Relaxed structures: Li3PSe4

In Li3PSe4, a fraction x of the Se atoms was replaced by Te. Every composition used one cell of 16 atoms with 8 of these sites, and the atoms and the lattice relaxed.

Li3PSe4 (Pmn21), relaxed in PBEsol (our DFT code):
{"group": "Pmn2_1", "cell": {"a": 8.126, "b": 6.856, "c": 6.491}, "sites": [["Li", "2a", 0, 0.8535, 0.9888], ["Li", "4b", 0.24, 0.6929, 0.5108], ["P", "2a", 0, 0.1875, 0.5058], ["Se", "2a", 0, 0.1978, 0.8477], ["Se", "2a", 0, 0.8854, 0.387], ["Se", "4b", 0.2238, 0.3397, 0.3958]]}

Li3PSe4 (Pmn21), relaxed in SOGGA (VASP):
{"group": "Pmn2_1", "cell": {"a": 8.097, "b": 6.833, "c": 6.464}, "sites": [["Li", "2a", 0, 0.8524, 0.9865], ["Li", "4b", 0.2392, 0.6949, 0.512], ["P", "2a", 0, 0.1889, 0.5058], ["Se", "2a", 0, 0.1982, 0.8486], ["Se", "2a", 0, 0.8869, 0.385], ["Se", "4b", 0.2242, 0.342, 0.3964]]}

Li3PSe4 (Pmn21), relaxed in BLYP (SIESTA):
{"group": "Pmn2_1", "cell": {"a": 8.427, "b": 7.106, "c": 6.71}, "sites": [["Li", "2a", 0, 0.8564, 0.9954], ["Li", "4b", 0.2426, 0.6864, 0.506], ["P", "2a", 0, 0.1821, 0.5065], ["Se", "2a", 0, 0.195, 0.8486], ["Se", "2a", 0, 0.8785, 0.3924], ["Se", "4b", 0.2234, 0.3325, 0.3938]]}

Li6P2Te3Se5 (P1), relaxed in r2SCAN (our DFT code):
16
Lattice="-0.1174 8.4671 -0.0013 0.0458 -0.0019 7.2194 6.7152 -0.0926 0.0433" pbc="T T T"
Se 5.95 4.119 0.832
Li 3.33 4.267 1.01
P 3.351 8.325 1.392
Se 5.578 8.37 1.523
Li 0.064 6.275 2.004
Se 2.601 6.462 2.334
Li 6.547 2.134 2.358
Te 2.614 1.846 2.568
Te 5.957 6.022 4.744
Li 3.189 6.268 4.813
Se 6.086 2.227 4.953
Li 3.574 2.21 5.128
P 0.068 4.154 5.931
Se 2.292 4.223 5.913
Te 2.676 -0.02 6.317
Li 6.559 -0.001 6.318

Li6P2Te3Se5 (P1), relaxed in BLYP (SIESTA):
16
Lattice="-0.1103 8.7464 0.0096 0.0491 0.0081 7.4081 6.8937 -0.0878 0.0461" pbc="T T T"
Se 6.123 4.256 0.905
Li 3.437 4.45 1.027
P 3.448 8.603 1.425
Se 5.763 8.642 1.577
Li 0.067 6.474 2.071
Li 6.705 2.186 2.423
Se 2.668 6.668 2.403
Te 2.681 1.921 2.629
Te 6.114 6.258 4.894
Li 3.258 6.474 4.946
Se 6.238 2.314 5.093
Li 3.669 2.287 5.263
P 0.076 4.306 6.102
Se 2.388 4.365 6.062
Te 2.756 -0.012 6.438
Li 6.751 0.047 6.503

Li3PTe2Se2 (Pc), relaxed in SOGGA (VASP):
{"group": "Pc", "cell": {"a": 6.669, "b": 7.214, "c": 10.48, "beta": 127.28}, "sites": [["Li", "2a", 0.0384, 0.139, 0.4936], ["Li", "2a", 0.2748, 0.3269, 0.2614], ["Li", "2a", 0.7207, 0.278, 0.7688], ["P", "2a", 0.4705, 0.1976, 0.9873], ["Se", "2a", 0.1559, 0.1973, 0.007], ["Se", "2a", 0.3438, 0.3298, 0.759], ["Te", "2a", 0.6304, 0.1156, 0.5097], ["Te", "2a", 0.8228, 0.3759, 0.2132]]}

Li3PTe2Se2 (Pc), relaxed in r2SCAN (our DFT code):
{"group": "Pc", "cell": {"a": 6.78, "b": 7.358, "c": 10.725, "beta": 127.54}, "sites": [["Li", "2a", 0.0395, 0.1337, 0.509], ["Li", "2a", 0.2616, 0.3335, 0.2485], ["Li", "2a", 0.7281, 0.2913, 0.7614], ["P", "2a", 0.4728, 0.1912, 0.9897], ["Se", "2a", 0.1549, 0.195, 0.0006], ["Se", "2a", 0.3646, 0.3243, 0.7706], ["Te", "2a", 0.6114, 0.1202, 0.5001], ["Te", "2a", 0.8245, 0.3551, 0.2201]]}

Li3PTe2Se2 (Pc), relaxed in BLYP (SIESTA):
{"group": "Pc", "cell": {"a": 6.959, "b": 7.523, "c": 11.106, "beta": 127.34}, "sites": [["Li", "2a", 0.0399, 0.1311, 0.5138], ["Li", "2a", 0.2629, 0.335, 0.2451], ["Li", "2a", 0.7293, 0.2925, 0.7617], ["P", "2a", 0.4735, 0.1879, 0.9896], ["Se", "2a", 0.1501, 0.1963, 0.9994], ["Se", "2a", 0.3666, 0.3219, 0.77], ["Te", "2a", 0.6077, 0.1299, 0.5], ["Te", "2a", 0.8275, 0.3523, 0.2204]]}

Li6P2Te7Se (Pm), relaxed in r2SCAN (our DFT code):
{"group": "Pm", "cell": {"a": 7.025, "b": 8.835, "c": 7.516, "beta": 90.19}, "sites": [["Li", "1a", 0.0268, 0, 0.1248], ["Li", "1b", 0.5049, 0.5, 0.8559], ["Li", "2c", 0.4892, 0.2347, 0.3084], ["Li", "2c", 0.9983, 0.2405, 0.7003], ["P", "1a", 0.4836, 0, 0.8137], ["P", "1b", 0.9882, 0.5, 0.1863], ["Se", "1a", 0.1642, 0, 0.8091], ["Te", "1a", 0.6203, 0, 0.1152], ["Te", "1b", 0.1031, 0.5, 0.8773], ["Te", "1b", 0.637, 0.5, 0.2033], ["Te", "2c", 0.1037, 0.2705, 0.3391], ["Te", "2c", 0.6021, 0.2269, 0.6595]]}

Li6P2Te7Se (Pm), relaxed in BLYP (SIESTA):
{"group": "Pm", "cell": {"a": 7.218, "b": 9.123, "c": 7.734, "beta": 90.08}, "sites": [["Li", "1a", 0.0245, 0, 0.1227], ["Li", "1b", 0.5034, 0.5, 0.8579], ["Li", "2c", 0.0009, 0.2402, 0.6998], ["Li", "2c", 0.4911, 0.2361, 0.3095], ["P", "1a", 0.4836, 0, 0.8159], ["P", "1b", 0.9887, 0.5, 0.1839], ["Se", "1a", 0.1594, 0, 0.8086], ["Te", "1a", 0.6174, 0, 0.1214], ["Te", "1b", 0.103, 0.5, 0.8714], ["Te", "1b", 0.6336, 0.5, 0.203], ["Te", "2c", 0.105, 0.2689, 0.3373], ["Te", "2c", 0.6036, 0.2284, 0.661]]}

Li3PTe4 (Pmn21), relaxed in SOGGA (VASP):
{"group": "Pmn2_1", "cell": {"a": 8.747, "b": 7.079, "c": 7.181}, "sites": [["Li", "2a", 0, 0.8534, 0.9761], ["Li", "4b", 0.2381, 0.7276, 0.5346], ["P", "2a", 0, 0.2056, 0.4961], ["Te", "2a", 0, 0.2289, 0.842], ["Te", "2a", 0, 0.8834, 0.37], ["Te", "4b", 0.2329, 0.3733, 0.3946]]}

Li3PTe4 (Pmn21), relaxed in r2SCAN (our DFT code):
{"group": "Pmn2_1", "cell": {"a": 8.94, "b": 7.471, "c": 7.182}, "sites": [["Li", "2a", 0, 0.8559, 0.9894], ["Li", "4b", 0.2393, 0.6953, 0.5138], ["P", "2a", 0, 0.1878, 0.5047], ["Te", "2a", 0, 0.2039, 0.8495], ["Te", "2a", 0, 0.8794, 0.3846], ["Te", "4b", 0.2265, 0.3436, 0.3933]]}

Li3PTe4 (Pmn21), relaxed in BLYP (SIESTA):
{"group": "Pmn2_1", "cell": {"a": 9.231, "b": 7.69, "c": 7.384}, "sites": [["Li", "2a", 0, 0.8585, 0.9918], ["Li", "4b", 0.2398, 0.6938, 0.5114], ["P", "2a", 0, 0.1854, 0.5047], ["Te", "2a", 0, 0.2041, 0.8535], ["Te", "2a", 0, 0.8736, 0.386], ["Te", "4b", 0.2281, 0.3415, 0.3918]]}
